Relaxed structures: BiSbSeTe2

One point defect at a time was put into a sheet of BiSbSeTe2: Sb vacancy; Bi-on-Sb antisite; Te vacancy (next to 2 Bi and 1 Sb). The perfect cell has 20 atoms. Its lattice was held, and the atoms relaxed.

A sheet of BiSbSeTe2, relaxed in PBE (VASP):
20
Lattice="0 -8.5627 0 7.4362 4.2813 0 0 0 20.1806" pbc="T T F"
Te 1.19 -6.422 6.524
Te 5.053 -4.281 6.477
Te 1.19 -2.141 6.524
Te 5.053 0 6.477
Bi 3.748 -2.141 8.241
Bi 3.748 2.141 8.241
Sb 0.007 -4.281 8.266
Sb 0.007 0 8.266
Se 2.497 -4.281 10.09
Se 6.215 -2.141 10.09
Se 2.497 0 10.09
Se 6.215 2.141 10.09
Bi 1.246 -6.422 11.939
Sb 4.987 -4.281 11.914
Bi 1.246 -2.141 11.939
Sb 4.987 0 11.914
Te 7.376 -4.281 13.704
Te 3.804 -2.141 13.657
Te 7.376 0 13.704
Te 3.804 2.141 13.657

A neutral Sb vacancy in a sheet of BiSbSeTe2, 20-atom cell, spin-polarized, relaxed in PBE (VASP) (doubtful: the cell, or its vacuum, may be too small for this result):
19
Lattice="0 -8.5627 0 7.4362 4.2813 0 0 0 20.1806" pbc="T T F"
Te 1.289 -6.391 6.494
Te 5.093 -4.281 6.492
Te 1.289 -2.171 6.494
Te 5.121 0 6.472
Sb 0.116 -4.281 8.159
Bi 3.785 -2.136 8.244
Bi 3.785 2.136 8.244
Sb 0.089 0 8.359
Se 6.369 -2.305 9.995
Se 2.394 0 9.971
Se 6.369 2.305 9.995
Se 2.59 -4.281 10.104
Sb 5.108 -4.281 11.79
Bi 1.172 -6.301 12.004
Bi 1.172 -2.262 12.004
Te 6.94 0 13.356
Te 0 0 13.713
Te 3.567 -5.664 14.012
Te 3.567 -2.899 14.012

A neutral Bi-on-Sb antisite in a sheet of BiSbSeTe2, 20-atom cell, relaxed in PBE (VASP):
20
Lattice="0 -8.5627 0 7.4362 4.2813 0 0 0 20.1806" pbc="T T F"
Te 1.195 -6.418 6.502
Te 5.046 -4.281 6.455
Te 1.195 -2.145 6.502
Te 5.053 0 6.476
Bi 3.748 -2.14 8.239
Sb 0.01 0 8.203
Bi 3.748 2.14 8.239
Sb 0.002 -4.281 8.269
Se 2.496 -4.281 10.095
Se 6.223 -2.142 10.068
Se 2.491 0 10.071
Se 6.223 2.142 10.068
Sb 4.968 -4.281 11.943
Bi 4.987 0 11.905
Bi 1.249 -6.412 11.958
Bi 1.249 -2.151 11.958
Te 3.772 -6.364 13.698
Te 0.007 -4.281 13.746
Te 7.376 -4.281 13.715
Te 3.772 -2.199 13.698

A neutral Te vacancy (next to 2 Bi and 1 Sb) in a sheet of BiSbSeTe2, 20-atom cell, relaxed in PBE (VASP):
19
Lattice="0 -8.5627 0 7.4362 4.2813 0 0 0 20.1806" pbc="T T F"
Te 1.22 -6.411 6.528
Te 5.083 -4.281 6.488
Te 1.22 -2.152 6.528
Te 5.06 0 6.484
Sb 7.411 -4.281 8.209
Sb 0.028 -4.281 8.305
Bi 3.76 -2.103 8.252
Bi 3.76 2.103 8.252
Se 2.471 -4.281 10.076
Se 6.244 -2.122 10.064
Se 6.244 2.122 10.064
Se 2.606 0 10.201
Sb 4.823 0 11.756
Bi 1.166 -6.096 12.012
Sb 5.068 -4.281 11.997
Bi 1.166 -2.467 12.012
Te 3.765 -2.156 13.608
Te 3.765 2.156 13.608
Te 0.001 0 13.663
